Relaxed structures: TiVO4

Biaxial strain was applied to TiVO4 in the (001) plane. Positive strain is tensile. The atoms and the rest of the lattice relaxed, so that the only stress is the imposed one.

TiVO4 (I-4m2), +1.2% biaxial strain in the (001) plane, spin-polarized, relaxed in PBE (VASP):
{"group": "I-4m2", "cell": {"a": 3.817, "c": 9.405}, "sites": [["O", "4e", 0, 0, 0.2136], ["O", "4f", 0, 0.5, 0.5435], ["Ti", "2a", 0, 0, 0], ["V", "2d", 0, 0.5, 0.75]]}

TiVO4 (I-4m2), +2.4% biaxial strain in the (001) plane, spin-polarized, relaxed in PBE (VASP):
{"group": "I-4m2", "cell": {"a": 3.862, "c": 9.257}, "sites": [["O", "4e", 0, 0, 0.2154], ["O", "4f", 0, 0.5, 0.5414], ["Ti", "2a", 0, 0, 0], ["V", "2d", 0, 0.5, 0.75]]}

TiVO4 (I-4m2), +3.6% biaxial strain in the (001) plane, spin-polarized, relaxed in PBE (VASP):
{"group": "I-4m2", "cell": {"a": 3.907, "c": 9.132}, "sites": [["O", "4e", 0, 0, 0.2166], ["O", "4f", 0, 0.5, 0.5398], ["Ti", "2a", 0, 0, 0], ["V", "2d", 0, 0.5, 0.75]]}

TiVO4 (I-4m2), +3.6% biaxial strain in the (001) plane, other dimensions held, spin-polarized, relaxed in PBE (VASP):
{"group": "I-4m2", "cell": {"a": 3.907, "c": 9.576}, "sites": [["O", "4e", 0, 0, 0.2096], ["O", "4f", 0, 0.5, 0.5463], ["Ti", "2a", 0, 0, 0], ["V", "2d", 0, 0.5, 0.75]]}
